Relaxed structures: Ca2Rh3Mg

In Ca2Rh3Mg, a fraction x of the Ca atoms was replaced by Sr. Every composition used one cell of 12 atoms with 4 of these sites, and the atoms and the lattice relaxed.

Ca2Rh3Mg (R-3m), relaxed in BEEF-vdW (VASP):
{"group": "R-3m", "cell": {"a": 5.615, "c": 12.738}, "sites": [["Ca", "6c", 0, 0, 0.3758], ["Mg", "3a", 0, 0, 0], ["Rh", "9d", 0, 0.5, 0.5]]}

SrCa3Rh6Mg2 (R3m), relaxed in PBEsol (our DFT code):
{"group": "R3m", "cell": {"a": 5.499, "c": 25.445}, "sites": [["Ca", "3a", 0, 0, 0.1899], ["Ca", "3a", 0, 0, 0.3116], ["Ca", "3a", 0, 0, 0.6875], ["Mg", "3a", 0, 0, 0.5002], ["Mg", "3a", 0, 0, 0], ["Rh", "9b", 0.0017, 0.5009, 0.2509], ["Rh", "9b", 0.1675, 0.335, 0.0824], ["Sr", "3a", 0, 0, 0.8109]]}

SrCaRh3Mg (R3m), relaxed in r2SCAN (our DFT code):
{"group": "R3m", "cell": {"a": 5.609, "c": 12.74}, "sites": [["Ca", "3a", 0, 0, 0.375], ["Mg", "3a", 0, 0, 0.001], ["Rh", "9b", 0.0001, 0.5, 0.5004], ["Sr", "3a", 0, 0, 0.623]]}

SrCaRh3Mg (R3m), relaxed in PBEsol (our DFT code):
{"group": "R3m", "cell": {"a": 5.536, "c": 12.784}, "sites": [["Ca", "3a", 0, 0, 0.6231], ["Mg", "3a", 0, 0, 0.9993], ["Rh", "9b", 0, 0.5, 0.4999], ["Sr", "3a", 0, 0, 0.3778]]}

SrCaRh3Mg (R3m), relaxed in BEEF-vdW (VASP):
{"group": "R3m", "cell": {"a": 5.701, "c": 12.884}, "sites": [["Ca", "3a", 0, 0, 0.3741], ["Mg", "3a", 0, 0, 0.001], ["Rh", "9b", 0.1668, 0.3336, 0.8339], ["Sr", "3a", 0, 0, 0.6232]]}

SrCaRh3Mg (R3m), relaxed in HSE06 (our DFT code):
{"group": "R3m", "cell": {"a": 5.631, "c": 12.598}, "sites": [["Ca", "3a", 0, 0, 0.3734], ["Mg", "3a", 0, 0, 0.0009], ["Rh", "9b", 0.1667, 0.3335, 0.8338], ["Sr", "3a", 0, 0, 0.6243]]}

Sr3CaRh6Mg2 (R3m), relaxed in PBEsol (our DFT code):
{"group": "R3m", "cell": {"a": 5.57, "c": 25.715}, "sites": [["Ca", "3a", 0, 0, 0.6881], ["Mg", "3a", 0, 0, 0.0003], ["Mg", "3a", 0, 0, 0.5001], ["Rh", "9b", 0.0019, 0.501, 0.251], ["Rh", "9b", 0.1676, 0.3353, 0.0825], ["Sr", "3a", 0, 0, 0.1889], ["Sr", "3a", 0, 0, 0.312], ["Sr", "3a", 0, 0, 0.8102]]}

Sr2Rh3Mg (R-3m), relaxed in r2SCAN (our DFT code):
{"group": "R-3m", "cell": {"a": 5.689, "c": 12.878}, "sites": [["Mg", "3a", 0, 0, 0], ["Rh", "9d", 0, 0.5, 0.5], ["Sr", "6c", 0, 0, 0.3761]]}

Sr2Rh3Mg (R-3m), relaxed in PBEsol (our DFT code):
{"group": "R-3m", "cell": {"a": 5.605, "c": 12.92}, "sites": [["Mg", "3a", 0, 0, 0], ["Rh", "9d", 0, 0.5, 0.5], ["Sr", "6c", 0, 0, 0.3774]]}

Sr2Rh3Mg (R-3m), relaxed in BEEF-vdW (VASP):
{"group": "R-3m", "cell": {"a": 5.777, "c": 13.039}, "sites": [["Mg", "3a", 0, 0, 0], ["Rh", "9d", 0, 0.5, 0.5], ["Sr", "6c", 0, 0, 0.3757]]}

Sr2Rh3Mg (R-3m), relaxed in HSE06 (our DFT code):
{"group": "R-3m", "cell": {"a": 5.709, "c": 12.717}, "sites": [["Mg", "3a", 0, 0, 0], ["Rh", "9d", 0, 0.5, 0.5], ["Sr", "6c", 0, 0, 0.3746]]}
